Magnetic moments of Cd2Mn2Ta2O9 (P-3c1)

The starting structure is that of Mn2Zn2Nb2O9 (P3c1), with Nb replaced by Ta, and Zn replaced by Cd.

Method
VASP relaxed the atoms and the lattice in PBE+U, with PBE PAW potentials (O, Mn_pv, Cd, Ta_pv), a 520 eV cutoff, Gaussian smearing of 0.05 eV, U = 3.9 eV on Mn d and 5×5×2 k-points along the computed cell's own vectors. r2SCAN was run once at that geometry, with no U, from the same starting spins. The spins are collinear and spin–orbit coupling is left out, so no moment has an orbital part. An atom's moment is the part within a sphere round it, so the atoms' moments needn't add up to the cell's. In a test, such moments on V to Ni lay typically 0.2 to 0.4 μB from measured ordered moments. In a test, a search of spin orders like the one below ended with antiparallel spins for three in four known antiferromagnets, and with parallel ones for seven in eight ferromagnets.

Computing times, on virtual CPUs of a shared Intel Xeon server
Method | k-points | Work | Runs | Total CPU time
PBE+U (VASP) | 5×5×2 | 1 cell of 30 atoms, relaxed | 6 | 3 h
r2SCAN (VASP) | 5×5×2 | 1 cell of 30 atoms, fixed geometry | 1 | 50 min
A total includes any relaxation, mostly from another method's geometry, and further runs for band edges, spin states, other properties or references, whose cells and meshes can differ.

The PBE+U formation energy is against the pure elements, each relaxed by the same method but with no U on Mn. It includes the fitted corrections of Wang et al. (2021) that the Materials Project uses: −0.687 eV for each O and −1.668 eV for each Mn. In a test on known compounds, such values lay typically 0.05 eV per atom from measured enthalpies, and over 0.18 in one case of ten. It doesn't show whether the crystal is stable against other compounds.

Structure
The crystal is trigonal (P-3c1). Its 30-atom cell in extended XYZ format, in Å:
30
Lattice="5.5314 0 0 -2.7657 4.7904 0 0 0 14.534" pbc="T T T"
O 1.971 3.244 8.529
O -2.044 3.541 10.944
O 1.03 4.705 6.093
O 0.794 1.546 6.093
O 4.59 1.461 8.529
O 2.044 3.541 3.677
O -0.794 1.546 13.36
O 1.736 0.085 8.529
O 0.942 1.461 1.262
O -1.824 3.329 6.093
O 1.824 3.329 13.36
O 3.795 0.085 1.262
O 4.088 0 10.944
O 0.722 1.25 10.944
O 1.443 0 3.677
O 3.56 3.244 1.262
O -0.722 1.25 3.677
O -1.03 4.705 13.36
Mn 0 3.194 0.288
Mn 0 3.194 7.555
Mn 2.766 1.597 14.333
Mn 2.766 1.597 7.066
Cd 2.766 1.597 10.209
Cd 0 3.194 4.413
Cd 0 3.194 11.68
Cd 2.766 1.597 2.942
Ta 0 0 9.355
Ta 0 0 2.088
Ta 0 0 12.534
Ta 0 0 5.267

Spin moments in μB, in the same order of atoms:
PBE+U: 0.00 0.00 0.00 0.00 0.00 0.00 0.00 0.00 0.00 0.00 0.00 0.00 0.00 0.00 0.00 0.00 0.00 0.00 4.63 −4.63 −4.63 4.63 0.00 0.00 0.00 0.00 −0.01 0.01 −0.01 0.01
r2SCAN: 0.00 0.00 0.00 0.00 0.00 0.00 0.00 0.00 0.00 0.00 0.00 0.00 0.00 0.00 0.00 0.00 0.00 0.00 4.55 −4.55 −4.55 4.55 0.00 0.00 0.00 0.00 −0.01 0.01 −0.01 0.01

Results
Net spin moment of the 30-atom cell: PBE+U gives 0.00 μB, r2SCAN gives 0.00 μB
Formation energy: PBE+U gives −2.486 eV/atom
Volume: PBE+U gives 12.84 Å³ per atom

In PBE+U the state given has antiparallel spins that cancel, and a gap at the computed k-points. Its spins started with sizes of 5 μB on Mn. The crystal was first relaxed from a start with parallel spins, and two other patterns of signs were then tried at that geometry. The lower lay 21 meV per atom of Mn below the first state, so it was relaxed in its turn and is the one given. The first had parallel spins, with a net moment of 20.00 μB for this cell. An order that wasn't tried may lie lower. The relaxation kept the symmetry of the atoms and their starting spins. Any distortions of under 0.02 Å were then averaged out. The crystal started in the space group P3c1 and ended in P-3c1. That change may belong to this one state at 0 K, and need not be seen in a sample.